Computed properties of Ti2V2C3N (R-3m)

The starting structure is that of Ti4C3N (R-3m), with half of the Ti replaced by V in one ordered arrangement.

r2SCAN: meta-GGA DFT (our DFT code), gave the structure
HSE06: hybrid DFT (our DFT code), at the r2SCAN geometry
PBEsol: plane-wave DFT (our DFT code), relaxed for itself
SevenNet-l3i5: machine-learned potential, relaxed for itself

Computing times, on virtual CPUs of a shared AMD EPYC server
Method | k-points | One run
r2SCAN (our DFT code) | 15×15×15 | 70 s on 2 CPUs
r2SCAN (VASP) | 15×15×15 | not given
PBEsol (our DFT code) | 15×15×15 | 69 s on 1 CPU
HLE17 (VASP) | 15×15×15 | not given
r2SCAN (our DFT code, second run) | 15×15×15 | 68 s on 1 CPU
HSE06 (our DFT code) | 14×14×14 | 72 s on 16 CPUs
SevenNet-l3i5 | n/a | under 1 s on 1 CPU
PBEsol+DMFT (w2dynamics) | 14×14×14 | not given
One run is the wall time to compute the 8-atom cell from scratch, at fixed geometry with those k-points, plus any analysis of its bands, orbitals and charges, which differs between methods. DMFT's k-points and times are for primitive cells, which can have fewer atoms, and one run covers its bands and all the iterations of its loop.

The formation energy's elemental references include diamond-cubic C. HSE06 tends to make a metal's bands too wide and its moments too large, so a GGA is often nearer to measurement. The density of states is a broadened average over interpolated bands, and can be 20% or more from the value at the Fermi level itself.

Formation energy (eV/atom): r2SCAN gives −1.061, PBEsol gives −0.996, SevenNet-l3i5 gives −0.924
Volume per atom (Å³): r2SCAN gives 9.33, PBEsol gives 9.14, SevenNet-l3i5 gives 9.39
Bulk modulus (GPa): PBEsol gives 306, SevenNet-l3i5 gives 290
Density of states at E_F (states/eV per atom): r2SCAN gives 0.44, HSE06 gives 0.34, PBEsol gives 0.44
Shear modulus (GPa): PBEsol gives 212, SevenNet-l3i5 gives 159
Debye temperature from elasticity (K): PBEsol gives 967, SevenNet-l3i5 gives 846

It has no band gap in r2SCAN, and the states at the Fermi level are mainly V d and Ti d. It has none in HSE06 either. Dynamical mean-field theory (PBEsol+DMFT in w2dynamics; U = 4.6 eV and J = 0.57 eV on Ti d; U = 5.8 eV and J = 0.64 eV on V d; a static U of 6 eV on N p) describes the paramagnet at 600 K. Such results depend on U and J, and some true Mott insulators stay metals. The paramagnet is a Fermi liquid. It has a mass enhancement of 1.2 and no large unscreened d moment.

At 0 K, PBEsol finds no imaginary vibration at the zone centre.

The crystal is trigonal (R-3m). Its primitive cell in POSCAR format:
Ti2V2C3N
1.0
-2.9798 0 0
1.4899 -2.5806 0
0 -1.7204 9.708
C N Ti V
3 1 2 2
Direct
0.7521 0.5042 0.7437
0.5 0 0.5
0.2479 0.4958 0.2563
0 0 0
0.6232 0.2463 0.1305
0.3768 0.7537 0.8695
0.1263 0.2525 0.6212
0.8737 0.7475 0.3788